Mn2Pt3Si2 (Pbam)

The starting structure is that of Sc2Pt3Si2 (Pbam), with Sc replaced by Mn.

VASP relaxed the atoms and the lattice in PBE, with PBE PAW potentials (Si, Mn_pv, Pt), a 520 eV cutoff, Gaussian smearing of 0.1 eV and 4×3×7 k-points along the computed cell's own vectors. The spins are collinear and spin–orbit coupling is left out, so no moment has an orbital part. An atom's moment is the part within a sphere round it, so the atoms' moments needn't add up to the cell's. In a test, such moments on V to Ni lay typically 0.2 to 0.4 μB from measured ordered moments. In a test, a search of spin orders like the one below ended with antiparallel spins for three in four known antiferromagnets, and with parallel ones for seven in eight ferromagnets.

Computing times, on virtual CPUs of a shared Intel Xeon server
Method | k-points | Work | Runs | Total CPU time
PBE (VASP) | 4×3×7 | 1 cell of 14 atoms, relaxed | 6 | 4.6 h
A total includes any relaxation, mostly from another method's geometry, and further runs for band edges, spin states, other properties or references, whose cells and meshes can differ.

The PBE formation energy is against the pure elements, each relaxed by the same method, and has no fitted corrections. In a test on known compounds, such values lay typically 0.05 eV per atom from measured enthalpies, and over 0.18 in one case of ten. It doesn't show whether the crystal is stable against other compounds.

Property | Method and value
Net spin moment of the 14-atom cell | PBE gives 15.91 μB
Formation energy | PBE gives −0.464 eV/atom
Volume | PBE gives 15.16 Å³ per atom

In PBE the state given has parallel spins, and no gap or one of under 0.1 eV. Its spins started with sizes of 4 μB on Mn. The crystal was first relaxed from a start with parallel spins, and two other patterns of signs were then tried at that geometry. The first state is the one given. The nearest other had antiparallel spins that cancel, and lay 42 meV per atom of Mn above it. An order that wasn't tried may lie lower. The relaxation kept the symmetry of the atoms and their starting spins. Any distortions of under 0.02 Å were then averaged out.

The crystal is orthorhombic, Pbam (No. 55), with a = 6.225 Å, b = 8.640 Å, c = 3.946 Å. These and the sites are of the conventional cell, and the computed one has 14 atoms.

Element | Site | Position | Spin moment in PBE (μB)
Si | 4h | 0.0759, 0.1611, 1/2 | −0.05
Mn | 4g | 0.3951, 0.1657, 0 | 3.78
Pt | 4h | 0.1909, 0.4169, 1/2 | 0.09
Pt | 2a | 0, 0, 0 | 0.09